Relaxed structures: B4C

The amount of Si in B4C was varied, by putting it in place of one B atom (next to 5 B and 1 C) in cells of 60 and 15 atoms. In each cell the atoms and the lattice relaxed.

Si substituting for B (next to 5 B and 1 C) in B4C (R-3m), 2.08% Si, spin-polarized, relaxed in PBEsol (GPAW):
60
Lattice="-5.655 3.2545 -4.0488 5.653 3.2638 -4.0386 -0.009 -6.5246 -4.0488" pbc="T T T"
B -0.017 -1.062 -10.754
B -0.928 0.516 -10.754
B 0.888 0.513 -10.755
C 2.806 -1.628 -10.099
C -0.007 3.244 -10.099
C -2.848 -1.644 -8.779
C 2.814 -1.638 -8.76
C -0.011 3.256 -8.76
B -4.251 -2.454 -8.414
B -1.439 -2.454 -8.423
B 1.404 -2.429 -8.405
B 4.215 -2.445 -8.396
B -2.845 -0.019 -8.423
B 2.795 -0.035 -8.395
B -1.402 2.43 -8.405
B 1.368 2.438 -8.395
B -0.01 4.873 -8.396
B -0.024 -1.623 -7.8
B -1.417 0.791 -7.8
B 1.375 0.794 -7.778
C -0.036 -0.021 -7.481
B -0.008 -4.302 -6.702
B -0.931 -2.745 -6.728
B 0.893 -2.712 -6.705
B -2.843 0.567 -6.728
B 2.794 0.552 -6.687
B -3.73 2.144 -6.702
B -1.902 2.129 -6.705
B 1.875 2.144 -6.687
B 3.671 2.119 -6.614
C 0.125 0.072 -6.154
B -1.975 -2.229 -5.47
B -2.917 -0.596 -5.47
B -3.771 -2.177 -5.438
B 3.729 -2.162 -5.431
B 1.906 -2.148 -5.428
B 2.845 -0.595 -5.415
B -0.907 2.725 -5.428
B 0.907 2.762 -5.415
B -0.008 4.31 -5.431
C 0.263 0.152 -4.808
Si -1.253 -0.724 -4.388
B 1.466 -0.807 -4.341
B 0.035 1.673 -4.341
B -0.012 -4.894 -3.731
B -1.438 -2.553 -3.69
B 1.394 -2.452 -3.731
B -2.93 0.031 -3.69
B 2.856 0.004 -3.709
B -4.244 2.437 -3.731
B -1.426 2.434 -3.731
B 4.228 2.441 -3.71
B 1.432 2.472 -3.709
C -0.003 -3.282 -3.354
C -2.844 1.638 -3.354
C 2.824 1.631 -3.354
C 2.82 1.628 -2.017
B -0.925 -0.534 -1.36
B 0.907 -0.533 -1.38
B -0.008 1.052 -1.38

Si substituting for B (next to 5 B and 1 C) in B4C (R-3m), 8.33% Si, relaxed in PBEsol (GPAW):
15
Lattice="2.891 1.6691 4.1117 -2.8907 1.6265 4.1287 -0.0367 -3.3167 4.1287" pbc="T T T"
B 0.845 0.488 1.503
B 1.408 0.813 4.421
B -0.113 -1.635 4.498
B -1.472 0.72 4.498
C -0.017 -0.01 4.787
B 2.839 0.586 5.527
B 1.927 2.166 5.527
C 0.058 0.034 6.144
C 0.195 0.113 7.501
Si -1.332 -0.769 7.923
B 1.44 -0.828 7.934
B 0.003 1.661 7.934
B 0.821 -0.595 10.911
B -0.105 1.008 10.911
B -0.989 -0.571 10.971
